Relaxed structures: GaCdInO4

In GaCdInO4, every Cd atom was replaced by Mg, Zn or Ge. Each began in the structure of GaCdInO4, and the atoms and the lattice relaxed within its symmetry.

GaCdInO4 (R3m), relaxed in PBEsol (our DFT code):
{"group": "R3m", "cell": {"a": 3.378, "c": 27.042}, "sites": [["Cd", "3a", 0, 0, 0.7777], ["Ga", "3a", 0, 0, 0.2156], ["In", "3a", 0, 0, 0.9916], ["O", "3a", 0, 0, 0.1445], ["O", "3a", 0, 0, 0.2883], ["O", "3a", 0, 0, 0.698], ["O", "3a", 0, 0, 0.8843]]}

GaCdInO4 (R3m), relaxed in LDA (VASP):
{"group": "R3m", "cell": {"a": 3.348, "c": 26.865}, "sites": [["Cd", "3a", 0, 0, 0.7774], ["Ga", "3a", 0, 0, 0.2157], ["In", "3a", 0, 0, 0.9915], ["O", "3a", 0, 0, 0.1447], ["O", "3a", 0, 0, 0.2883], ["O", "3a", 0, 0, 0.6978], ["O", "3a", 0, 0, 0.8846]]}

GaMgInO4 (R3m), relaxed in LDA (VASP):
{"group": "R3m", "cell": {"a": 3.315, "c": 25.046}, "sites": [["Ga", "3a", 0, 0, 0.2123], ["In", "3a", 0, 0, 0.9983], ["Mg", "3a", 0, 0, 0.7845], ["O", "3a", 0, 0, 0.1348], ["O", "3a", 0, 0, 0.2886], ["O", "3a", 0, 0, 0.7057], ["O", "3a", 0, 0, 0.8758]]}

GaGeInO4 (R3m), unstable to distortion according to a learned potential, relaxed in LDA (VASP):
{"group": "R3m", "cell": {"a": 3.278, "c": 28.514}, "sites": [["Ga", "3a", 0, 0, 0.2195], ["Ge", "3a", 0, 0, 0.782], ["In", "3a", 0, 0, 0.9927], ["O", "3a", 0, 0, 0.1476], ["O", "3a", 0, 0, 0.2852], ["O", "3a", 0, 0, 0.694], ["O", "3a", 0, 0, 0.879]]}

GaGeInO4 (R3m), unstable to distortion according to a learned potential, relaxed in r2SCAN (our DFT code):
{"group": "R3m", "cell": {"a": 3.273, "c": 29.958}, "sites": [["Ga", "3a", 0, 0, 0.7783], ["Ge", "3a", 0, 0, 0.2141], ["In", "3a", 0, 0, 0.0084], ["O", "3a", 0, 0, 0.1217], ["O", "3a", 0, 0, 0.31], ["O", "3a", 0, 0, 0.7167], ["O", "3a", 0, 0, 0.8509]]}

GaZnInO4 (R3m), held on the lattice of GaCdInO4, relaxed in PBEsol (our DFT code):
{"group": "R3m", "cell": {"a": 3.378, "c": 27.042}, "sites": [["Ga", "3a", 0, 0, 0.7868], ["In", "3a", 0, 0, 0.0034], ["O", "3a", 0, 0, 0.1209], ["O", "3a", 0, 0, 0.2955], ["O", "3a", 0, 0, 0.7114], ["O", "3a", 0, 0, 0.8626], ["Zn", "3a", 0, 0, 0.2193]]}

GaZnInO4 (R3m), held on the lattice of GaCdInO4, relaxed in LDA (VASP):
{"group": "R3m", "cell": {"a": 3.349, "c": 26.866}, "sites": [["Ga", "3a", 0, 0, 0.2131], ["In", "3a", 0, 0, 0.9967], ["O", "3a", 0, 0, 0.1373], ["O", "3a", 0, 0, 0.2886], ["O", "3a", 0, 0, 0.7046], ["O", "3a", 0, 0, 0.8791], ["Zn", "3a", 0, 0, 0.7805]]}

GaZnInO4 (R3m), held on the lattice of GaCdInO4, relaxed in r2SCAN (our DFT code):
{"group": "R3m", "cell": {"a": 3.375, "c": 27.093}, "sites": [["Ga", "3a", 0, 0, 0.7868], ["In", "3a", 0, 0, 0.0036], ["O", "3a", 0, 0, 0.1207], ["O", "3a", 0, 0, 0.2957], ["O", "3a", 0, 0, 0.7115], ["O", "3a", 0, 0, 0.8623], ["Zn", "3a", 0, 0, 0.2194]]}
